Computed properties of YNbIr2Sb2 (Pmn21)

The starting structure is a calculated one from the Open Quantum Materials Database.

Structure relaxed by r2SCAN in our DFT code. Also run on that structure: the hybrid HSE06 (VASP). Relaxed separately: PBEsol (our DFT code) and the machine-learned potential PET-MAD-S 1.6+D3(BJ).

Computing times, on virtual CPUs of a shared AMD EPYC server
Method | k-points | One run
r2SCAN (our DFT code) | 6×3×4 | 1.9 min on 1 CPU
r2SCAN (VASP) | 6×3×4 | not given
PBEsol (our DFT code) | 6×3×4 | 57 s on 1 CPU
revTPSS (VASP) | 6×3×4 | not given
TASK (VASP) | 6×3×4 | not given
HSE06 (VASP) | 4×2×3 | not given
sX-LDA (VASP) | 4×2×3 | not given
PET-MAD-S 1.6+D3(BJ) | n/a | under 1 s on 1 CPU
One run is the wall time to compute the 12-atom cell from scratch, at fixed geometry with those k-points, plus any analysis of its bands, orbitals and charges, which differs between methods. Semilocal runs correct the energies, forces and stresses of HSE06 (VASP) and sX-LDA (VASP) for a coarse k-mesh, and a single run's time leaves them out.

Spin-orbit coupling is left out of the properties listed below, though the crystal holds Ir and Sb. The HSE06 k-mesh is coarse, which can put its gap about 0.1 eV off.

The crystal is orthorhombic (Pmn21). Its primitive cell in fractional coordinates:
a, b, c = 4.497, 9.025, 6.358 Å; α, β, γ = 90°, 90°, 90°
Y 0 0.1245 0.0004
Y 0.5 0.8755 0.5004
Nb 0 0.6198 0.9867
Nb 0.5 0.3802 0.4867
Sb 0 0.1281 0.5048
Sb 0.5 0.8719 0.0048
Sb 0 0.6262 0.4793
Sb 0.5 0.3738 0.9793
Ir 0 0.3901 0.726
Ir 0.5 0.6099 0.226
Ir 0 0.8498 0.7682
Ir 0.5 0.1502 0.2682

Property | r2SCAN | HSE06 | PBEsol | PET-MAD-S 1.6+D3(BJ)
Band gap (eV) | 0.79 | 1.25 | 0.59 | n/a
Formation energy (eV/atom) | −0.897 | n/a | −0.750 | −0.844
Volume per atom (Å³) | 21.50 | n/a | 21.06 | 21.36
Bulk modulus (GPa) | n/a | n/a | 146 | 130
Harmonic-mean electron mass (m_e) | 0.689 | 0.695 | 0.663 | n/a
Harmonic-mean hole mass (m_e) | 0.52 | 0.50 | 0.56 | n/a
Shear modulus (GPa) | n/a | n/a | 66 | 57
Debye temperature from elasticity (K) | n/a | n/a | 300 | 281
Highest TO phonon at Γ (cm⁻¹) | n/a | n/a | 247 | 235

In r2SCAN the gap is indirect; the conduction edge is mainly Nb d.

At 0 K, PBEsol finds no imaginary vibration at the zone centre.